Monoclinic CoAuSb4 from first principles

This crystal was derived from CoAuBi4 (C2/m; itself made from Bi2Pd by substitution) by replacing Bi by Sb.

Method
rev-vdW-DF2: plane-wave DFT (VASP), gave the structure

Computing times, on virtual CPUs of a shared server
Method | k-points | One run
rev-vdW-DF2 (VASP) | 11×6×11 | 2.3 min on 4 CPUs
One run is the wall time to compute the 6-atom cell from scratch, at fixed geometry with those k-points, plus any analysis of its bands, orbitals and charges, which differs between methods.

A machine-learned potential finds that this structure, once disturbed, distorts and gains at least 102 meV per atom. The density of states is a broadened average over interpolated bands, and can be 20% or more from the value at the Fermi level itself. The properties listed below are for a state with no moment on Co.

Structure
The crystal is monoclinic (C2/m). Its primitive cell in POSCAR format:
CoAuSb4
1.0
0 3.1077 0
-1.8206 0 7.0728
6.3041 -1.5539 -0.2655
Co Au Sb
1 1 4
Direct
0 0.5 0
0 0 0
0.3683 0.6502 0.7367
0.633 0.7845 0.2661
0.367 0.2155 0.7339
0.6317 0.3498 0.2633

Stability
In rev-vdW-DF2 it is unstable against its elements.

Properties
Property | rev-vdW-DF2
Formation energy (eV/atom) | 0.120
Volume per atom (Å³) | 22.84
Density of states at E_F (states/eV per atom) | 0.58

It has no band gap in rev-vdW-DF2, and the states at the Fermi level are mainly Co d and Sb p. Local-orbital vdW-DF2 in the program SIESTA disagrees on the volume per atom, giving 27.88 Å³.